Computed properties of BaSr3SeTe3 (Amm2)

This crystal was derived from Ba4SeTe3 (Cmmm) by replacing 75% of the Ba by Sr in an ordered pattern.

r2SCAN: meta-GGA DFT (VASP), gave the structure
HSE06: hybrid DFT (VASP), relaxed for itself
PBEsol: plane-wave DFT (VASP), relaxed for itself

Computing times, on virtual CPUs of a shared AMD EPYC server
Method | k-points | One run
r2SCAN (VASP) | 3×3×6 | 4.3 min on 1 CPU
PBEsol (VASP) | 3×3×6 | 1.9 min on 1 CPU
HSEsol (VASP) | 2×2×3 | 3.3 min on 4 CPUs
HSE06 (VASP) | 2×2×3 | 2.9 min on 12 CPUs
One run is the wall time to compute the 8-atom cell from scratch, at fixed geometry with those k-points, plus any analysis of its bands, orbitals and charges, which differs between methods. Semilocal runs correct the energies, forces and stresses of HSEsol (VASP) and HSE06 (VASP) for a coarse k-mesh, and a single run's time leaves them out.

Spin-orbit coupling is left out of the properties listed below, though the crystal holds Te. The HSE06 k-mesh is coarse, which can put its gap about 0.05 eV off.

data_BaSr3SeTe3
_symmetry_space_group_name_H-M 'Amm2'
_symmetry_Int_Tables_number 38
_cell_length_a 4.724
_cell_length_b 13.432
_cell_length_c 9.467
_cell_angle_alpha 90
_cell_angle_beta 90
_cell_angle_gamma 90
loop_
_atom_site_label
_atom_site_fract_x
_atom_site_fract_y
_atom_site_fract_z
Se1 0.5 0 0.0082
Te1 0.5 0 0.4916
Te2 0 0.2455 0.2497
Sr1 0 0 0.2394
Ba1 0 0 0.7606
Sr2 0.5 0.2454 0.0004

At 0 K, the machine-learned potential PET-OMAD-S finds no imaginary vibration in a supercell of 64 atoms. Its r2SCAN energy of mixing from Ba4SeTe3 and Sr4SeTe3 in the Cmmm structure is +6 meV/atom.

Property | Method and value
Band gap (eV) | r2SCAN gives 2.10, HSE06 gives 2.46, PBEsol gives 1.53
Formation energy (eV/atom) | r2SCAN gives −2.118, HSE06 gives −2.027, PBEsol gives −1.809
Volume per atom (Å³) | r2SCAN gives 37.55, HSE06 gives 37.31, PBEsol gives 35.95
Bulk modulus (GPa) | r2SCAN gives 36, PBEsol gives 37
Harmonic-mean hole mass (m_e) | r2SCAN gives 0.42, HSE06 gives 0.39, PBEsol gives 0.39
Shear modulus (GPa) | r2SCAN gives 22, PBEsol gives 22

In r2SCAN the gap is nearly direct; the valence edge is mainly Te p; the conduction edge is mainly Sr d and Ba d.